Relaxed structures: TiTe

In TiTe at 3 GPa, every Te atom was replaced by S or Se. Each began in the structure of TiTe, and the atoms and the lattice relaxed at 3 GPa within its symmetry.

TiTe (P63/mmc), at 3 GPa, relaxed in LDA (Quantum ESPRESSO):
{"group": "P6_3/mmc", "cell": {"a": 3.556, "c": 7.117}, "sites": [["Te", "2c", "1/3", "2/3", 0.25], ["Ti", "2a", 0, 0, 0]]}

TiTe (P63/mmc), at 3 GPa, relaxed in rSCAN (GPAW):
{"group": "P6_3/mmc", "cell": {"a": 3.636, "c": 7.163}, "sites": [["Te", "2c", "1/3", "2/3", 0.25], ["Ti", "2a", 0, 0, 0]]}

TiS (P63/mmc), at 3 GPa, relaxed in r2SCAN (our DFT code):
{"group": "P6_3/mmc", "cell": {"a": 3.241, "c": 6.39}, "sites": [["S", "2c", "1/3", "2/3", 0.25], ["Ti", "2a", 0, 0, 0]]}

TiS (P63/mmc), at 3 GPa, relaxed in PBEsol (our DFT code):
{"group": "P6_3/mmc", "cell": {"a": 3.182, "c": 6.384}, "sites": [["S", "2c", "1/3", "2/3", 0.25], ["Ti", "2a", 0, 0, 0]]}

TiS (P63/mmc), at 3 GPa, relaxed in LDA (Quantum ESPRESSO):
{"group": "P6_3/mmc", "cell": {"a": 3.161, "c": 6.329}, "sites": [["S", "2c", "1/3", "2/3", 0.25], ["Ti", "2a", 0, 0, 0]]}

TiS (P63/mmc), at 3 GPa, relaxed in HSE06 (our DFT code):
{"group": "P6_3/mmc", "cell": {"a": 3.189, "c": 6.423}, "sites": [["S", "2c", "1/3", "2/3", 0.25], ["Ti", "2a", 0, 0, 0]]}

TiSe (P63/mmc), at 3 GPa, relaxed in r2SCAN (our DFT code):
{"group": "P6_3/mmc", "cell": {"a": 3.391, "c": 6.72}, "sites": [["Se", "2c", "1/3", "2/3", 0.25], ["Ti", "2a", 0, 0, 0]]}

TiSe (P63/mmc), at 3 GPa, relaxed in PBEsol (our DFT code):
{"group": "P6_3/mmc", "cell": {"a": 3.326, "c": 6.726}, "sites": [["Se", "2c", "1/3", "2/3", 0.25], ["Ti", "2a", 0, 0, 0]]}

TiSe (P63/mmc), at 3 GPa, relaxed in LDA (Quantum ESPRESSO):
{"group": "P6_3/mmc", "cell": {"a": 3.302, "c": 6.664}, "sites": [["Se", "2c", "1/3", "2/3", 0.25], ["Ti", "2a", 0, 0, 0]]}

TiSe (P63/mmc), at 3 GPa, relaxed in rSCAN (GPAW):
{"group": "P6_3/mmc", "cell": {"a": 3.384, "c": 6.721}, "sites": [["Se", "2c", "1/3", "2/3", 0.25], ["Ti", "2a", 0, 0, 0]]}

TiSe (P63/mmc), at 3 GPa, relaxed in HSE06 (our DFT code):
{"group": "P6_3/mmc", "cell": {"a": 3.337, "c": 6.752}, "sites": [["Se", "2c", "1/3", "2/3", 0.25], ["Ti", "2a", 0, 0, 0]]}
